Tetragonal Fe3Co2Mn7 from first principles

Fe3Co2Mn7 was built from Fe3Co2Ni7 (P-4m2; itself made from Ni3Fe by substitution) by replacing Ni by Mn.

Method
PBEsol: plane-wave DFT (VASP), gave the structure
MACE-MPA-0: machine-learned potential, relaxed for itself

Computing times, on virtual CPUs of a shared server
Method | k-points | One run
PBEsol (VASP) | 10×10×3 | 2 min on 4 CPUs
MACE-MPA-0 | n/a | under 1 s on 1 CPU
One run is the wall time to compute the 12-atom cell from scratch, at fixed geometry with those k-points, plus any analysis of its bands, orbitals and charges, which differs between methods.

The properties listed below are for a state with no moment on Co, Fe or Mn. The formation energy's elemental references include antiferromagnetic fcc Mn. The density of states is a broadened average over interpolated bands, and can be 20% or more from the value at the Fermi level itself.

Properties
Property | Method and value
Formation energy (eV/atom) | PBEsol gives 0.001, MACE-MPA-0 gives 0.003
Volume per atom (Å³) | PBEsol gives 10.11, MACE-MPA-0 gives 10.81
Bulk modulus (GPa) | MACE-MPA-0 gives 135
Density of states within 0.4 eV of E_F (states/eV per atom) | PBEsol gives 1.50

It has no band gap in PBEsol, and the states at the Fermi level are mainly Mn d and Fe d.

Stability
At 0 K, MACE-MPA-0 finds no imaginary vibration in a supercell of 48 atoms.

Structure
Tetragonal, P-4m2 (No. 115), with a = 3.444 Å, c = 10.223 Å
Fe 1a (0, 0, 0), 2e (0, 0, 0.3311)
Co 2g (0, 1/2, 0.1660)
Mn 2g (1/2, 0, 0.1645), 1b (1/2, 1/2, 0), 2g (1/2, 0, 0.4993), 2f (1/2, 1/2, 0.3328)